Relaxed structures: Si3Ge2Sn

One point defect at a time was put into Si3Ge2Sn: Si vacancy (site 3 of 3); Ge vacancy (next to 4 Si); H interstitial. The perfect cell has 30 atoms. Its lattice was held, and the atoms relaxed.

Si3Ge2Sn (Imm2), relaxed in PBEsol (GPAW):
{"group": "Imm2", "cell": {"a": 4.014, "b": 4.035, "c": 17.126}, "sites": [["Ge", "2a", 0, 0, 0.9892], ["Ge", "2b", 0, 0.5, 0.2551], ["Si", "2a", 0, 0, 0.3348], ["Si", "2a", 0, 0, 0.6756], ["Si", "2b", 0, 0.5, 0.9107], ["Sn", "2b", 0, 0.5, 0.5845]]}

A neutral Si vacancy (site 3 of 3) in Si3Ge2Sn (Imm2), 30-atom cell, relaxed in PBEsol (GPAW):
29
Lattice="-4.0348 -8.0275 0 8.0696 -4.0138 0 -2.0174 6.0206 8.5631" pbc="T T T"
Sn 4.045 -5.739 1.346
Sn 3.773 -9.967 1.354
Sn -0.124 -6.305 1.352
Sn 0.203 -2.084 1.44
Sn 5.244 -1.991 2.744
Si -2.203 -6.075 2.943
Si 1.958 -5.973 2.904
Si -1.96 -2.021 2.947
Si 2.418 -2.008 2.943
Ge 1.874 -7.942 4.3
Ge -2.083 -4.049 4.289
Ge 2.022 -3.991 4.296
Ge -2.106 -0.033 4.328
Ge 1.952 -0.048 4.329
Si -4.155 -4.049 5.62
Si -0.011 -3.994 5.629
Si 3.998 -4.092 5.745
Si -0.079 -0.006 5.694
Si 3.94 0.083 5.735
Si -4.079 -2.105 7.015
Si -0.111 -2.035 6.988
Si 3.993 -1.999 6.973
Si -0.02 2.023 6.988
Si 3.953 2.088 7.025
Ge 1.964 -6.052 8.344
Ge 1.946 -1.857 8.298
Ge -2.051 1.875 8.334
Ge -2.081 -2.58 8.388
Ge 1.964 2.582 8.385

A neutral Ge vacancy (next to 4 Si) in Si3Ge2Sn (Imm2), 30-atom cell, relaxed in PBEsol (GPAW):
29
Lattice="-4.0348 -8.0275 0 8.0696 -4.0138 0 -2.0174 6.0206 8.5631" pbc="T T T"
Sn 3.756 -10.022 1.329
Sn -0.135 -6.381 1.329
Sn 4.023 -5.801 1.321
Sn 0.193 -2.146 1.409
Sn 5.253 -2.016 2.763
Si -2.217 -6.137 2.914
Si 1.944 -6.068 2.899
Si -1.974 -2.077 2.914
Si 2.415 -2.074 2.914
Si 1.853 -7.984 4.287
Ge -2.112 -4.105 4.258
Ge 2.005 -4.061 4.266
Ge -2.116 -0.093 4.304
Ge 1.947 -0.113 4.299
Si -4.207 -4.108 5.57
Si -0.033 -4.054 5.598
Si 3.983 -4.154 5.717
Si -0.087 -0.069 5.667
Si 3.955 0.023 5.689
Si 3.985 -2.058 6.942
Si -0.045 1.967 6.948
Si -4.105 -2.17 6.98
Si -0.124 -2.097 6.959
Si 3.935 2.026 6.992
Ge 1.942 -6.109 8.319
Ge -2.103 -2.65 8.348
Ge 1.936 -1.917 8.265
Ge -2.062 1.804 8.311
Ge 1.937 2.518 8.346

A neutral H interstitial in Si3Ge2Sn (Imm2), 30-atom cell, relaxed in PBEsol (GPAW):
31
Lattice="-4.0348 -8.0275 0 8.0696 -4.0138 0 -2.0174 6.0206 8.5631" pbc="T T T"
Ge 3.551 -8.021 0.151
Sn -0.019 -2.013 1.442
Sn 3.977 -10.128 1.543
Sn -0.032 -6.02 1.472
Sn 3.983 -5.912 1.534
Sn 4.011 -2.019 1.451
Si -2.039 -6.014 3.042
Si -2.021 -2.038 3.009
Si 1.991 -2.006 3.008
Si 1.965 -5.966 3.056
Si 5.987 -2.038 3.058
Ge 2.019 -8.015 4.348
Ge -2.045 -4.014 4.392
Ge 1.966 -3.972 4.412
Ge -2.036 -0.041 4.378
Ge 2 -0.014 4.374
Si 4.02 -4.059 5.715
Si -4.064 -4.012 5.745
Si -0.019 0.001 5.741
Si 4.048 0.032 5.695
Si -0.042 -4.005 5.767
Si 4.321 -2.013 6.843
Si -4.099 -2.015 7.04
Si -0.152 -1.997 7.033
Si 0.022 2.004 7.021
Si 4.027 2.007 7.031
H 3.023 -1.992 7.823
Ge 1.978 -6.025 8.378
Ge -2.119 -2.003 8.409
Ge -1.934 1.994 8.394
Ge 2.026 2.012 8.358
